Trigonal YLu from first principles

YLu was derived from Lu (P63/mmc) by making a 2 + 2 superlattice of Lu and Y (0001) planes.

Method
We optimised the atoms and lattice with plane-wave r2SCAN in VASP, keeping the symmetry. For comparison we relaxed it with PBEsol (VASP) and the machine-learned potential MACE-MPA-0.

Computing times, on virtual CPUs of a shared Intel Xeon server
Method | k-points | One run
r2SCAN (VASP) | 12×12×4 | 2.3 min on 4 CPUs
PBEsol (VASP) | 12×12×4 | 1.6 min on 2 CPUs
LAK (VASP) | 12×12×4 | 8.4 min on 2 CPUs
MACE-MPA-0 | n/a | under 1 s on 1 CPU
One run is the wall time to compute the 4-atom cell from scratch, at fixed geometry with those k-points, plus any analysis of its bands, orbitals and charges, which differs between methods.

The density of states is a broadened average over interpolated bands, and can be 20% or more from the value at the Fermi level itself.

Structure
Trigonal, P-3m1 (No. 164), with a = 3.594 Å, c = 11.193 Å
Y 2d (2/3, 1/3, 0.1302)
Lu 2d (1/3, 2/3, 0.3797)

Properties
Property | Method and value
Formation energy (eV/atom) | r2SCAN gives 0.010, PBEsol gives 0.009, MACE-MPA-0 gives 0.006
Volume per atom (Å³) | r2SCAN gives 31.30, PBEsol gives 29.37, MACE-MPA-0 gives 30.64
Bulk modulus (GPa) | MACE-MPA-0 gives 50
Density of states within 0.4 eV of E_F (states/eV per atom) | r2SCAN gives 1.55, PBEsol gives 1.55

It has no band gap in r2SCAN, and the states at the Fermi level are mainly Y d, Lu d and Y p.

Stability
At 0 K, MACE-MPA-0 finds no imaginary vibration in a supercell of 64 atoms.